Crystal record: Ag2Co2PtAl5 (C2/m)

This crystal was modelled from Ir2Co2PtAl5 (C2/m; itself made from IrAl by substitution) by replacing Ir by Ag.

The geometry is from PBEsol (VASP, 500 eV cutoff) under symmetry constraints. Values from the machine-learned potential PET-OMat-S follow a separate relaxation.

Computing times, on virtual CPUs of a shared Intel Xeon server
Method | k-points | One run
PBEsol (VASP) | 9×9×7 | 2.7 min on 6 CPUs
v2-sregTM (VASP) | 9×9×7 | 5.4 min on 8 CPUs
r2SCAN (VASP) | 9×9×7 | 8 min on 8 CPUs
PET-OMat-S | n/a | under 1 s on 1 CPU
One run is the wall time to compute the 10-atom cell from scratch, at fixed geometry with those k-points, plus any analysis of its bands, orbitals and charges, which differs between methods.

The properties listed below are for a state with no moment on Co. The density of states is a broadened average over interpolated bands, and can be 20% or more from the value at the Fermi level itself.

The crystal is monoclinic (C2/m). Its primitive cell in extended XYZ format, in Å:
10
Lattice="6.5533 -2.0893 -0.0788 6.5533 2.0893 -0.0788 -1.5194 0 5.0206" pbc="T T T"
Al 7.851 0 3.998
Al 3.737 0 0.865
Al 11.003 0 2.972
Al 6.553 0 -0.079
Al 0.584 0 1.891
Co -0.112 0 4.508
Co 11.699 0 0.355
Ag 8.813 0 1.435
Ag 2.774 0 3.428
Pt 5.794 0 2.432

Property | PBEsol | PET-OMat-S
Formation energy (eV/atom) | −0.413 | −0.387
Volume per atom (Å³) | 13.70 | 14.18
Bulk modulus (GPa) | n/a | 133
Density of states at E_F (states/eV per atom) | 0.44 | n/a

It has no band gap in PBEsol, and the states at the Fermi level are mainly Co d.

At 0 K, PET-OMat-S finds no imaginary vibration in a supercell of 80 atoms.